AlB5N4P2 (P3m1)

The starting structure is that of BN (P6_3/mmc), with 1/3 of the N replaced by P and 1/6 of the B replaced by Al in one ordered arrangement.

We optimised the atoms and lattice with plane-wave PBE+D3(BJ) in VASP, keeping the symmetry.

Computing times, on virtual CPUs of a shared server
Method | k-points | One run
PBE+D3(BJ) (VASP) | 14×14×2 | 2.8 min on 1 CPU
One run is the wall time to compute the 12-atom cell from scratch, at fixed geometry with those k-points, plus any analysis of its bands, orbitals and charges, which differs between methods.

A machine-learned potential finds that this structure, once disturbed, distorts and gains at least 276 meV per atom. The density of states is a broadened average over interpolated bands, and can be 20% or more from the value at the Fermi level itself. The orbitals' densities at the program's own Fermi level add up to more than the PBE+D3(BJ) density of states. Two such values in three are over 10% too low, and some by half. The formation energy's elemental references include orthorhombic P.

Trigonal, P3m1 (No. 156), with a = 2.682 Å, c = 21.005 Å
B 1a (0, 0, 0.0871), 1a (0, 0, 0.6264), 1a (0, 0, 0.4103), 1a (0, 0, 0.9270), 1a (0, 0, 0.7047)
N 1c (2/3, 1/3, 0.0865), 1b (1/3, 2/3, 0.2303), 1c (2/3, 1/3, 0.4091), 1b (1/3, 2/3, 0.9267)
Al 1a (0, 0, 0.2594)
P 1b (1/3, 2/3, 0.5691), 1c (2/3, 1/3, 0.7634)

Formation energy (eV/atom): PBE+D3(BJ) gives −0.240
Volume per atom (Å³): PBE+D3(BJ) gives 10.91
Density of states within 0.4 eV of E_F (states/eV per atom): PBE+D3(BJ) gives 0.12

It has no band gap in PBE+D3(BJ), and the states at the Fermi level are mainly P p, B p and N p.